Computed properties of Sc8Bi3SbS4 (Fmm2)

Sc8Bi3SbS4 was modelled from Sc2SbSe (Pmmn) by replacing Se by S, then replacing 75% of the Sb by Bi in an ordered pattern.

Structure relaxed by r2SCAN in a DFT program. Relaxed separately: the hybrid HSE06 and PBEsol.

Computing times, on virtual CPUs of a shared AMD EPYC server
Method | k-points | One run
r2SCAN | 5×5×5 | 3 min on 1 CPU
PBEsol | 5×5×5 | 2 min on 1 CPU
r2SCAN+SOC | 5×5×5 | 4.7 min on 4 CPUs
HSE06 | 5×5×5 | 1.9 min on 16 CPUs
One run is the wall time to compute the 16-atom cell from scratch, at fixed geometry with those k-points, plus any analysis of its bands, orbitals and charges, which differs between methods.

The formation energy's elemental references include the S8 molecule. HSE06 tends to make a metal's bands too wide and its moments too large, so a GGA is often nearer to measurement. The density of states is a broadened average over interpolated bands, and can be 20% or more from the value at the Fermi level itself.

The crystal is orthorhombic (Fmm2). Its primitive cell in fractional coordinates:
a, b, c = 7.643, 7.643, 7.994 Å; α, β, γ = 104.61°, 104.61°, 118.18°
Sc 0.4897 0.7357 0.2188
Sc 0.9831 0.2291 0.2188
Sc 0.5142 0.7698 0.7841
Sc 0.011 0.2686 0.7795
Sc 0.2357 0.9897 0.2188
Sc 0.7291 0.4831 0.2188
Sc 0.2698 0.0142 0.7841
Sc 0.7686 0.511 0.7795
S 0.7108 0.2108 0.9225
S 0.2117 0.7117 0.9225
S 0.7897 0.7876 0.0773
S 0.2876 0.2897 0.0773
Bi 0.2891 0.2891 0.5782
Bi 0.7891 0.7891 0.5782
Bi 0.211 0.711 0.4221
Sb 0.7099 0.2099 0.4198

Method | Formation energy (eV/atom) | Volume per atom (Å³) | Density of states within 0.4 eV of E_F (states/eV per atom)
r2SCAN | −1.440 | 22.41 | 0.49
HSE06 | −1.387 | 22.23 | 0.39
PBEsol | −1.321 | 21.48 | 0.55

It has no band gap in r2SCAN, and the states at the Fermi level are mainly Sc d. It has none in HSE06 either.

At 0 K, PBEsol finds no imaginary vibration at the zone centre.